Crystal record: TiFeIrIn (F-43m)

The starting structure is a calculated one from the Open Quantum Materials Database.

Method
We optimised the atoms and lattice with plane-wave r2SCAN in our DFT code, keeping the symmetry. We then ran RPA@r2SCAN (VASP) on the result. For comparison we relaxed it with the hybrid HSE06 (our DFT code) and PBEsol (our DFT code).

Computing times, on virtual CPUs of a shared Intel Xeon server
Method | k-points | One run
r2SCAN (our DFT code) | 10×10×10 | 77 s on 1 CPU
r2SCAN (VASP) | 10×10×10 | not given
PBEsol (our DFT code) | 10×10×10 | 51 s on 1 CPU
SCAN (VASP) | 10×10×10 | not given
HSE06 (our DFT code) | 8×8×8 | 3.8 min on 2 CPUs
RPA@r2SCAN (VASP) | n/a | not given
PBEsol+DMFT (w2dynamics) | 16×16×16 | not given
One run is the wall time to compute the 4-atom cell from scratch, at fixed geometry with those k-points, plus any analysis of its bands, orbitals and charges, which differs between methods. The RPA's time for a cell covers about twenty starts of its program, on the primitive cell and several k-meshes, which count as one run. DMFT's k-points and times are for primitive cells, which can have fewer atoms, and one run covers its bands and all the iterations of its loop.

The properties listed below are for a state with no moment on Fe. Spin-orbit coupling is left out of the properties listed below, though the crystal holds Ir. The RPA's numerical error is about 5 meV per atom in a crystal with a clear gap and 15 in one without, or at times three times that, so it doesn't resolve smaller differences. Its formation energies count from magnetic elements whose own energies can be 0.1 to 0.2 eV per atom off. The density of states is a broadened average over interpolated bands, and can be 20% or more from the value at the Fermi level itself.

Properties
Property | Method and value
Band gap (eV) | r2SCAN gives 0.05, HSE06 gives 1.09, PBEsol gives 0.00
Formation energy (eV/atom) | r2SCAN gives −0.320, HSE06 gives −0.287, PBEsol gives −0.365, RPA@r2SCAN gives −0.394
Volume per atom (Å³) | r2SCAN gives 14.75, HSE06 gives 14.70, PBEsol gives 14.50
Bulk modulus (GPa) | HSE06 gives 209, PBEsol gives 213
Density of states at E_F (states/eV per atom) | PBEsol gives 0.28
Shear modulus (GPa) | HSE06 gives 119, PBEsol gives 92
Debye temperature from elasticity (K) | HSE06 gives 432, PBEsol gives 381

The r2SCAN gap is so narrow that the bands may be crossed or inverted. Dynamical mean-field theory (PBEsol+DMFT in w2dynamics; U = 6.6 eV and J = 0.82 eV on Fe d; U = 3.7 eV and J = 0.57 eV on Ti d) describes the paramagnet at 600 K. Such results depend on U and J. The paramagnet is a Fermi liquid. It has a mass enhancement of 1.6 and no large unscreened d moment.

Stability
At 0 K, r2SCAN finds no imaginary vibration at the zone centre.

Structure
The crystal is cubic (F-43m). Its primitive cell in POSCAR format:
TiFeIrIn
1.0
0 3.0896 3.0896
3.0896 0 3.0896
3.0896 3.0896 0
Ti Fe In Ir
1 1 1 1
Direct
0 0 0
0.75 0.75 0.75
0.5 0.5 0.5
0.25 0.25 0.25